Relaxed structures: Hf3TiO8

Films of Hf3TiO8 were cut with (001) or (010) faces. Each has the bulk's composition, and bare surfaces. Indices refer to the conventional cell of the ordered crystal (Immm). On the tetragonal axes of the simpler crystal in which Hf and Ti aren't told apart, (001) is of the type {110} and (010) is of the type {110}. The in-plane lattice was held at the bulk's, and all atoms relaxed.

The (001) surface of Hf3TiO8 (Immm), 10.1 Å film, relaxed in PBEsol (VASP):
36
Lattice="6.2762 0 0 0 6.7273 0 0 0 22.3" pbc="T T F"
O 1.68 0 6.518
O 4.596 0 6.518
O 0 2.101 7.536
O 0 4.626 7.536
Ti 3.138 0 7.551
Hf 0 0 7.665
O 3.138 2.083 7.657
O 3.138 4.644 7.657
Hf 1.575 3.364 7.898
Hf 4.701 3.364 7.898
O 1.541 0 9.101
O 4.735 0 9.101
O 1.504 3.364 9.855
O 4.772 3.364 9.855
Hf 1.566 0 11.15
Hf 4.711 0 11.15
O 3.138 1.346 11.15
O 0 1.433 11.15
Ti 0 3.364 11.15
Hf 3.138 3.364 11.15
O 0 5.295 11.15
O 3.138 5.381 11.15
O 1.504 3.364 12.445
O 4.772 3.364 12.445
O 1.541 0 13.199
O 4.735 0 13.199
Hf 1.575 3.364 14.402
Hf 4.701 3.364 14.402
Hf 0 0 14.635
O 3.138 2.083 14.643
O 3.138 4.644 14.643
Ti 3.138 0 14.749
O 0 2.101 14.764
O 0 4.626 14.764
O 1.68 0 15.782
O 4.596 0 15.782

The (010) surface of Hf3TiO8 (Immm), 10.1 Å film, relaxed in PBEsol (VASP):
36
Lattice="6.2762 0 0 0 6.7299 0 0 0 22.4371" pbc="T T F"
O 0 3.365 6.534
O 3.138 3.365 6.577
O 1.484 1.224 7.729
O 4.792 1.224 7.729
Hf 1.545 3.365 7.716
Hf 4.731 3.365 7.716
O 1.484 5.506 7.729
O 4.792 5.506 7.729
Hf 3.138 0 7.923
Ti 0 0 8.026
O 0 3.365 9.189
O 3.138 3.365 9.274
O 0 0 9.872
O 3.138 0 9.866
Hf 1.578 0 11.219
Hf 4.698 0 11.219
O 1.624 2.031 11.219
O 4.652 2.031 11.219
Hf 0 3.365 11.219
Ti 3.138 3.365 11.219
O 1.624 4.699 11.219
O 4.652 4.699 11.219
O 0 0 12.565
O 3.138 0 12.571
O 0 3.365 13.248
O 3.138 3.365 13.163
Ti 0 0 14.411
Hf 3.138 0 14.514
O 1.484 1.224 14.708
O 4.792 1.224 14.708
Hf 1.545 3.365 14.721
Hf 4.731 3.365 14.721
O 1.484 5.506 14.708
O 4.792 5.506 14.708
O 0 3.365 15.903
O 3.138 3.365 15.86
